Relaxed structures: MgZn4S3Te2

In MgZn4S3Te2, every Zn atom was replaced by Cd or Hg. Each began in the structure of MgZn4S3Te2, and the atoms and the lattice relaxed within its symmetry.

MgZn4S3Te2 (R3m), relaxed in PBEsol (VASP):
{"group": "R3m", "cell": {"a": 4.009, "c": 50.248}, "sites": [["Mg", "3a", 0, 0, 0.1323], ["S", "3a", 0, 0, 0.2238], ["S", "3a", 0, 0, 0.6761], ["S", "3a", 0, 0, 0.95], ["Te", "3a", 0, 0, 0.0771], ["Te", "3a", 0, 0, 0.4919], ["Zn", "3a", 0, 0, 0.27], ["Zn", "3a", 0, 0, 0.5439], ["Zn", "3a", 0, 0, 0.722], ["Zn", "3a", 0, 0, 0.9962]]}

MgCd4S3Te2 (R3m), relaxed in r2SCAN (VASP):
{"group": "R3m", "cell": {"a": 4.331, "c": 53.182}, "sites": [["Cd", "3a", 0, 0, 0.2692], ["Cd", "3a", 0, 0, 0.5405], ["Cd", "3a", 0, 0, 0.7255], ["Cd", "3a", 0, 0, 0.9975], ["Mg", "3a", 0, 0, 0.1337], ["S", "3a", 0, 0, 0.2212], ["S", "3a", 0, 0, 0.6778], ["S", "3a", 0, 0, 0.9495], ["Te", "3a", 0, 0, 0.0813], ["Te", "3a", 0, 0, 0.4872]]}

MgCd4S3Te2 (R3m), relaxed in PBEsol (VASP):
{"group": "R3m", "cell": {"a": 4.29, "c": 52.915}, "sites": [["Cd", "3a", 0, 0, 0.0026], ["Cd", "3a", 0, 0, 0.2749], ["Cd", "3a", 0, 0, 0.4592], ["Cd", "3a", 0, 0, 0.7308], ["Mg", "3a", 0, 0, 0.8665], ["S", "3a", 0, 0, 0.0505], ["S", "3a", 0, 0, 0.3224], ["S", "3a", 0, 0, 0.7786], ["Te", "3a", 0, 0, 0.5122], ["Te", "3a", 0, 0, 0.919]]}

MgHg4S3Te2 (R3m), relaxed in PBEsol (VASP):
{"group": "R3m", "cell": {"a": 4.316, "c": 53.339}, "sites": [["Hg", "3a", 0, 0, 0.0025], ["Hg", "3a", 0, 0, 0.2747], ["Hg", "3a", 0, 0, 0.4598], ["Hg", "3a", 0, 0, 0.7309], ["Mg", "3a", 0, 0, 0.8663], ["S", "3a", 0, 0, 0.0504], ["S", "3a", 0, 0, 0.3219], ["S", "3a", 0, 0, 0.7789], ["Te", "3a", 0, 0, 0.5127], ["Te", "3a", 0, 0, 0.9187]]}

MgCd4S3Te2 (R3m), held on the lattice of MgZn4S3Te2, relaxed in r2SCAN (VASP):
{"group": "R3m", "cell": {"a": 4.041, "c": 50.379}, "sites": [["Cd", "3a", 0, 0, 0.0027], ["Cd", "3a", 0, 0, 0.2755], ["Cd", "3a", 0, 0, 0.4592], ["Cd", "3a", 0, 0, 0.7307], ["Mg", "3a", 0, 0, 0.8665], ["S", "3a", 0, 0, 0.0508], ["S", "3a", 0, 0, 0.323], ["S", "3a", 0, 0, 0.7788], ["Te", "3a", 0, 0, 0.512], ["Te", "3a", 0, 0, 0.9176]]}

MgCd4S3Te2 (R3m), held on the lattice of MgZn4S3Te2, relaxed in PBEsol (VASP):
{"group": "R3m", "cell": {"a": 4.009, "c": 50.248}, "sites": [["Cd", "3a", 0, 0, 0.0029], ["Cd", "3a", 0, 0, 0.2758], ["Cd", "3a", 0, 0, 0.4589], ["Cd", "3a", 0, 0, 0.7307], ["Mg", "3a", 0, 0, 0.8667], ["S", "3a", 0, 0, 0.0508], ["S", "3a", 0, 0, 0.3231], ["S", "3a", 0, 0, 0.7786], ["Te", "3a", 0, 0, 0.5114], ["Te", "3a", 0, 0, 0.9178]]}
